Tetragonal HfTiNb2O8 from first principles

HfTiNb2O8 was built from HfZrO4 (P-4m2; itself made from HfO2 by substitution) by replacing 50% of the Hf by Ti in an ordered pattern, then replacing Zr by Nb.

Method
The geometry is from PBEsol (GPAW, 800 eV cutoff) under symmetry constraints. Single-point runs followed with LDA (ABINIT). Values from the machine-learned potential MACE-MPA-0 follow a separate relaxation.

Computing times, on virtual CPUs of a shared server
Method | k-points | One run
PBEsol (GPAW) | 5×5×5 | 4.2 min on 8 CPUs
LDA (ABINIT) | 5×5×5 | not given
mBJ (VASP) | 5×5×5 | not given
MACE-MPA-0 | n/a | under 1 s on 1 CPU
One run is the wall time to compute the 12-atom cell from scratch, at fixed geometry with those k-points, plus any analysis of its bands, orbitals and charges, which differs between methods.

A machine-learned potential finds that this structure, once disturbed, distorts and gains at least 45 meV per atom. PBEsol often misses the gap of magnetic compounds like this one. The spins were started parallel, and another order may lie lower.

Structure
{"space_group": "I-42m (No. 121)", "abc_angstrom": [4.953, 4.953, 10.196], "angles": [90, 90, 90], "sites": [["O", "8i", 0.2138, 0.2138, 0.343], ["O", "8i", 0.2261, 0.2261, 0.097], ["Nb", "4d", 0, 0.5, 0.25], ["Ti", "2a", 0, 0, 0], ["Hf", "2b", 0, 0, 0.5]]}

Hf has 8 O at 2.16 to 2.19 Å; Ti has 4 O at 1.87 Å; Nb has 8 O at 2.01 to 2.35 Å.

Properties
Property | Method and value
Formation energy (eV/atom) | PBEsol gives −2.890, MACE-MPA-0 gives −2.946
Spin moment per atom (μB) | PBEsol gives 0.17, LDA gives 0.05
Volume per atom (Å³) | PBEsol gives 10.42, MACE-MPA-0 gives 10.98

It has no band gap in PBEsol. In ABINIT, PBEsol converged to another spin state.

Stability
At 0 K, MACE-MPA-0 finds it unstable against strain.